Computed properties of Sr2NiO2ClI (I4mm)

This crystal was derived from Sr2CuO2ClI (I4mm) by replacing Cu by Ni.

We optimised the atoms and lattice with plane-wave r2SCAN in VASP, keeping the symmetry. For comparison we relaxed it with PBEsol (VASP) and the machine-learned potential PET-OMat-S.

Computing times, on virtual CPUs of a shared Intel Xeon server
Method | k-points | One run
r2SCAN (VASP) | 9×9×9 | not given
PBEsol (VASP) | 9×9×9 | not given
OFR2 (VASP) | 9×9×9 | not given
PET-OMat-S | n/a | under 1 s on 1 CPU
PBEsol+DMFT (w2dynamics) | 10×10×10 | 11 min on 8 CPUs
One run is the wall time to compute the 7-atom cell from scratch, at fixed geometry with those k-points, plus any analysis of its bands, orbitals and charges, which differs between methods. DMFT's k-points and times are for primitive cells, which can have fewer atoms, and one run covers its bands and all the iterations of its loop.

r2SCAN tends to overstate a metal's moments. r2SCAN often misses the gap of magnetic compounds like this one. The formation energy's elemental references include the I2 molecule. The density of states is a broadened average over interpolated bands, and can be 20% or more from the value at the Fermi level itself. Bulk Sr2NiO2ClI was computed with parallel spins. At its relaxed geometry under PBEsol, one antiparallel start ends about 40 meV per magnetic atom higher, and no other order was tried. That test may not hold for r2SCAN, which finds much larger moments.

The crystal is tetragonal, I4mm (No. 107), with a = 3.947 Å, c = 18.641 Å. Its sites are O 4b (0, 1/2, 0.4100); Cl 2a (0, 0, 0.2539); Ni 2a (0, 0, 0.4104); Sr 2a (0, 0, 0.9994), 2a (0, 0, 0.8164); I 2a (0, 0, 0.5992).

Formation energy (eV/atom): r2SCAN gives −2.217, PBEsol gives −2.011
Spin moment per atom (μB): r2SCAN gives 0.17, PBEsol gives 0.09
Volume per atom (Å³): r2SCAN gives 20.74, PBEsol gives 19.86, PET-OMat-S gives 21.38
Bulk modulus (GPa): PET-OMat-S gives 31
Density of states at E_F (states/eV per atom): r2SCAN gives 0.28, PBEsol gives 0.41

It has no band gap in r2SCAN, and the states at the Fermi level are mainly Ni d. The hybrid HSE06 in the program VASP has no result, as it failed a test of convergence. Dynamical mean-field theory (PBEsol+DMFT in w2dynamics; U = 8.9 eV and J = 0.93 eV on Ni d; a static U of 4 eV on Cl p and 3 eV on I p and 8 eV on O p) describes the paramagnet at 600 K. Such results depend on U and J, and a gap is typically 0.6 eV off. The paramagnet is an insulator, whose states are 48% Ni d just below the gap and 73% just above. It has a gap of about 2.8 eV and unscreened d moments of up to 1.8 μB.

At 0 K, PET-OMat-S finds no imaginary vibration in a supercell of 28 atoms.